Relaxed structures: WMoSe2Te2

Shear strain was applied to WMoSe2Te2 between [11-20] and [0001]. The strain is the decrease of the right angle between them, in hundredths of a radian. Only the atoms relaxed in the strained cells.

WMoSe2Te2 (P3m1), +2.25% shear strain between [11-20] and [0001], relaxed in PBE+D3(BJ) (VASP):
6
Lattice="1.6934 0.019 2.933 1.6934 0.019 -2.933 0.1486 13.2032 0" pbc="T T T"
Mo 1.731 3.412 -2.927
Te 0.126 8.094 -0.006
Se 3.481 11.652 -0.006
Te 1.748 1.534 0.984
Se 1.717 5.03 0.984
W 1.803 10.001 0.971

WMoSe2Te2 (P3m1), +4.5% shear strain between [11-20] and [0001], relaxed in PBE+D3(BJ) (VASP):
6
Lattice="1.6934 0.0381 2.933 1.6934 0.0381 -2.933 0.2971 13.2032 0" pbc="T T T"
Mo 1.769 3.431 -2.906
Te 0.254 8.096 -0.027
Se 3.574 11.689 -0.027
Te 1.804 1.555 1.005
Se 1.739 5.048 1.005
W 1.912 10.02 0.951

WMoSe2Te2 (P3m1), +6.75% shear strain between [11-20] and [0001], relaxed in PBE+D3(BJ) (VASP):
6
Lattice="1.6934 0.0571 2.933 1.6934 0.0571 -2.933 0.4457 13.2032 0" pbc="T T T"
Mo 1.807 3.45 -2.873
Te 0.382 8.098 -0.061
Se 3.667 11.724 -0.061
W 2.02 10.039 0.917
Te 1.861 1.576 1.039
Se 1.761 5.065 1.038
